Relaxed structures: LaOH

In LaOH, one O atom in 8 was replaced by N, F or P. All runs used one cell of 24 atoms, in which the atoms and the lattice relaxed.

N substituting for O in LaOH (F-43m), 1 in 8, spin-polarized, relaxed in r2SCAN:
{"group": "F-43m", "cell": {"a": 11.364}, "sites": [["H", "4a", 0, 0, 0], ["H", "4b", 0, 0, 0.5], ["H", "24g", 0.0004, 0.25, 0.25], ["La", "16e", 0.1243, 0.1243, 0.6243], ["La", "16e", 0.125, 0.125, 0.125], ["N", "4d", 0.25, 0.25, 0.75], ["O", "4c", 0.25, 0.25, 0.25], ["O", "24f", 0, 0, 0.2505]]}

N substituting for O in LaOH (F-43m), 1 in 8, spin-polarized, relaxed in PBEsol:
{"group": "F-43m", "cell": {"a": 11.251}, "sites": [["H", "4a", 0, 0, 0], ["H", "4b", 0, 0, 0.5], ["H", "24g", 0.0001, 0.25, 0.25], ["La", "16e", 0.1246, 0.1246, 0.6246], ["La", "16e", 0.125, 0.125, 0.125], ["N", "4d", 0.25, 0.25, 0.75], ["O", "4c", 0.25, 0.25, 0.25], ["O", "24f", 0, 0, 0.2503]]}

F substituting for O in LaOH (F-43m), 1 in 8, spin-polarized, relaxed in r2SCAN:
{"group": "F-43m", "cell": {"a": 11.385}, "sites": [["F", "4d", 0.25, 0.25, 0.75], ["H", "4a", 0, 0, 0], ["H", "4b", 0, 0, 0.5], ["H", "24g", 0.0043, 0.25, 0.75], ["La", "16e", 0.1208, 0.1208, 0.6208], ["La", "16e", 0.1251, 0.1251, 0.1251], ["O", "4c", 0.25, 0.25, 0.25], ["O", "24f", 0, 0, 0.2528]]}

F substituting for O in LaOH (F-43m), 1 in 8, spin-polarized, relaxed in PBEsol:
{"group": "F-43m", "cell": {"a": 11.275}, "sites": [["F", "4d", 0.25, 0.25, 0.75], ["H", "4a", 0, 0, 0], ["H", "4b", 0, 0, 0.5], ["H", "24g", 0.0037, 0.25, 0.75], ["La", "16e", 0.1209, 0.1209, 0.6209], ["La", "16e", 0.1251, 0.1251, 0.1251], ["O", "4c", 0.25, 0.25, 0.25], ["O", "24f", 0, 0, 0.2529]]}

P substituting for O in LaOH (F-43m), 1 in 8, spin-polarized, relaxed in r2SCAN:
{"group": "F-43m", "cell": {"a": 11.562}, "sites": [["H", "4a", 0, 0, 0], ["H", "4b", 0, 0, 0.5], ["H", "24g", 0.0038, 0.25, 0.25], ["La", "16e", 0.116, 0.116, 0.616], ["La", "16e", 0.1255, 0.1255, 0.1255], ["O", "4c", 0.25, 0.25, 0.25], ["O", "24f", 0, 0, 0.2534], ["P", "4d", 0.25, 0.25, 0.75]]}

P substituting for O in LaOH (F-43m), 1 in 8, spin-polarized, relaxed in PBEsol:
{"group": "F-43m", "cell": {"a": 11.434}, "sites": [["H", "4a", 0, 0, 0], ["H", "4b", 0, 0, 0.5], ["H", "24g", 0.0011, 0.25, 0.25], ["La", "16e", 0.1162, 0.1162, 0.6162], ["La", "16e", 0.1251, 0.1251, 0.1251], ["O", "4c", 0.25, 0.25, 0.25], ["O", "24f", 0, 0, 0.2524], ["P", "4d", 0.25, 0.25, 0.75]]}
